Trigonal In2Al3NAs4 from first principles

This crystal was modelled from In2Ga3NAs4 (R3m; itself made from GaAs by substitution) by replacing Ga by Al.

Method
The geometry is from PBEsol (VASP, 520 eV cutoff) under symmetry constraints. Values from the machine-learned potential PET-OMAD-S follow a separate relaxation.

Computing times, on virtual CPUs of a shared server
Method | k-points | One run
PBEsol (VASP) | 10×10×10 | 3.4 min on 8 CPUs
r2SCAN+rVV10 (VASP) | 10×10×10 | 12 min on 16 CPUs
PET-OMAD-S | n/a | under 1 s on 1 CPU
One run is the wall time to compute the 10-atom cell from scratch, at fixed geometry with those k-points, plus any analysis of its bands, orbitals and charges, which differs between methods.

A machine-learned potential finds that this structure, once disturbed, distorts and gains at least 139 meV per atom.

Structure
The crystal is trigonal (R3m). Its primitive cell in extended XYZ format, in Å:
10
Lattice="3.9606 0 0 -1.9803 -3.43 0 0 2.2867 -16.3579" pbc="T T T"
N 1.98 -1.143 -14.047
Al 1.98 -1.143 -15.922
Al 1.98 1.143 -13.629
Al 0 -2.287 -2.911
As 1.98 1.143 -11.191
As 0 0 -7.493
As 1.98 -1.143 -3.762
As 0 -2.287 -0.465
In 0 0 -10.089
In 1.98 -1.143 -6.369

In has 4 As at 2.54 to 2.61 Å.

Stability
At 0 K, PET-OMAD-S finds it unstable, with imaginary vibration at the zone centre (down to 40i cm⁻¹).

Properties
Property | Method and value
Formation energy (eV/atom) | PBEsol gives −0.220, PET-OMAD-S gives −0.223
Volume per atom (Å³) | PBEsol gives 22.22, PET-OMAD-S gives 22.17

It has no band gap in PBEsol.